Relaxed structures: AlBP2

Films of AlBP2 with (100) faces were cut to different thicknesses. Each has the bulk's composition, and bare surfaces. Indices refer to the conventional cell of the ordered crystal (C2/m). The in-plane lattice was held at the bulk's, and all atoms relaxed.

AlBP2 (C2/m), relaxed in PBEsol (GPAW):
{"group": "C2/m", "cell": {"a": 11.871, "b": 3.42, "c": 6.207, "beta": 99.02}, "sites": [["Al", "4i", 0.1793, 0.5, 0.722], ["B", "4i", 0.1367, 0, 0.211], ["P", "4i", 0.0931, 0, 0.4983], ["P", "4i", 0.0945, 0.5, 0.0491]]}

The (100) surface of AlBP2 (C2/m), 5.9 Å film, relaxed in PBEsol (GPAW):
8
Lattice="3.4193 0 0 0 6.2071 0 0 0 16.6891" pbc="T T F"
P 0 2.935 6.581
B 0 1.061 6.737
P 1.71 0.116 6.885
Al 1.71 4.038 7.679
Al 0 1.218 9.01
P 0 5.14 9.804
B 1.71 4.195 9.952
P 1.71 2.321 10.108

The (100) surface of AlBP2 (C2/m), 11.8 Å film, relaxed in PBEsol (GPAW):
16
Lattice="3.4193 0 0 0 6.2071 0 0 0 22.5944" pbc="T T F"
P 0 3.165 6.316
B 0 1.355 6.891
P 1.71 0.373 7.047
Al 1.71 4.201 7.559
Al 0 1.052 9.164
B 1.71 4.171 9.716
P 1.71 2.321 10.21
P 0 5.082 10.184
P 1.71 1.985 12.385
P 0 5.431 12.41
B 1.71 0.134 12.878
Al 0 3.254 13.43
Al 1.71 0.104 15.036
P 1.71 3.933 15.548
B 0 2.951 15.704
P 0 1.141 16.278

The (100) surface of AlBP2 (C2/m), 17.7 Å film, relaxed in PBEsol (GPAW):
24
Lattice="3.4193 0 0 0 6.2071 0 0 0 28.4997" pbc="T T F"
P 0 3.119 6.358
B 0 1.3 6.91
P 1.71 0.322 7.057
Al 1.71 4.162 7.59
Al 0 1.034 9.165
B 1.71 4.153 9.751
P 1.71 2.295 10.219
P 0 5.072 10.208
P 1.71 1.942 12.396
P 0 5.379 12.426
B 1.71 0.088 12.933
Al 0 3.193 13.412
Al 1.71 0.162 15.088
B 0 3.267 15.567
P 0 1.414 16.103
P 1.71 4.183 16.074
P 0 1.06 18.28
P 1.71 4.491 18.291
B 0 5.409 18.749
Al 1.71 2.322 19.334
Al 0 5.401 20.91
P 0 3.034 21.443
B 1.71 2.055 21.589
P 1.71 0.236 22.141
